Relaxed structures: YAs

In YAs, a fraction x of the As atoms was replaced by P. Every composition used one cell of 8 atoms with 4 of these sites, and the atoms and the lattice relaxed.

YAs (Fm-3m), relaxed in SCAN (VASP):
{"group": "Fm-3m", "cell": {"a": 5.815}, "sites": [["As", "4b", 0, 0, 0.5], ["Y", "4a", 0, 0, 0]]}

Y4As3P (Pm-3m), relaxed in LDA (Quantum ESPRESSO):
{"group": "Pm-3m", "cell": {"a": 5.665}, "sites": [["As", "3d", 0, 0, 0.5], ["P", "1b", 0.5, 0.5, 0.5], ["Y", "1a", 0, 0, 0], ["Y", "3c", 0, 0.5, 0.5]]}

Y2AsP (P4/mmm), relaxed in PBEsol (VASP):
{"group": "P4/mmm", "cell": {"a": 4.015, "c": 5.678}, "sites": [["As", "1c", 0.5, 0.5, 0], ["P", "1b", 0, 0, 0.5], ["Y", "1a", 0, 0, 0], ["Y", "1d", 0.5, 0.5, 0.5]]}

Y2AsP (P4/mmm), relaxed in LDA (Quantum ESPRESSO):
{"group": "P4/mmm", "cell": {"a": 3.981, "c": 5.63}, "sites": [["As", "1c", 0.5, 0.5, 0], ["P", "1b", 0, 0, 0.5], ["Y", "1a", 0, 0, 0], ["Y", "1d", 0.5, 0.5, 0.5]]}

Y2AsP (P4/mmm), relaxed in SCAN (VASP):
{"group": "P4/mmm", "cell": {"a": 4.064, "c": 5.747}, "sites": [["As", "1c", 0.5, 0.5, 0], ["P", "1b", 0, 0, 0.5], ["Y", "1a", 0, 0, 0], ["Y", "1d", 0.5, 0.5, 0.5]]}

Y4AsP3 (Pm-3m), relaxed in LDA (Quantum ESPRESSO):
{"group": "Pm-3m", "cell": {"a": 5.594}, "sites": [["As", "1a", 0, 0, 0], ["P", "3c", 0, 0.5, 0.5], ["Y", "1b", 0.5, 0.5, 0.5], ["Y", "3d", 0, 0, 0.5]]}

YP (Fm-3m), relaxed in SCAN (VASP):
{"group": "Fm-3m", "cell": {"a": 5.671}, "sites": [["P", "4b", 0, 0, 0.5], ["Y", "4a", 0, 0, 0]]}
